Crystal record: RuCo7 (Cmm2)

This crystal was derived from FeCo7 (Cmm2; itself made from Co by substitution) by replacing Fe by Ru.

Structure relaxed by PBE in the program Quantum ESPRESSO. Also run on that structure: LAK (VASP). Relaxed separately: the machine-learned potential PET-OMat-S.

Computing times, on virtual CPUs of a shared server
Method | k-points | One run
PBE (Quantum ESPRESSO) | 9×9×9 | 3.6 min on 16 CPUs
LAK (VASP) | 9×9×9 | not given
PET-OMat-S | n/a | under 1 s on 1 CPU
One run is the wall time to compute the 8-atom cell from scratch, at fixed geometry with those k-points, plus any analysis of its bands, orbitals and charges, which differs between methods.

The density of states is a broadened average over interpolated bands, and can be 20% or more from the value at the Fermi level itself. The spins were started parallel, and another order may lie lower.

data_RuCo7
_symmetry_space_group_name_H-M 'Cmm2'
_symmetry_Int_Tables_number 35
_cell_length_a 5.049
_cell_length_b 8.147
_cell_length_c 4.374
_cell_angle_alpha 90
_cell_angle_beta 90
_cell_angle_gamma 90
loop_
_atom_site_label
_atom_site_fract_x
_atom_site_fract_y
_atom_site_fract_z
Ru1 0 0 0.1667
Co1 0.2532 0 0.6674
Co2 0 0.2537 0.8294
Co3 0 0.5 0.1693
Co4 0.25 0.25 0.3352

Property | PBE | PET-OMat-S | LAK
Formation energy (eV/atom) | 0.082 | 0.074 | n/a
Spin moment per atom (μB) | 1.41 | n/a | 1.74
Volume per atom (Å³) | 11.24 | 11.14 | n/a
Bulk modulus (GPa) | n/a | 155 | n/a
Density of states at E_F (states/eV per atom) | 1.18 | n/a | 0.68

It has no band gap in PBE, and the states at the Fermi level are mainly Co d.

At 0 K, PET-OMat-S finds no imaginary vibration in a supercell of 64 atoms. In PBE it is unstable against its elements.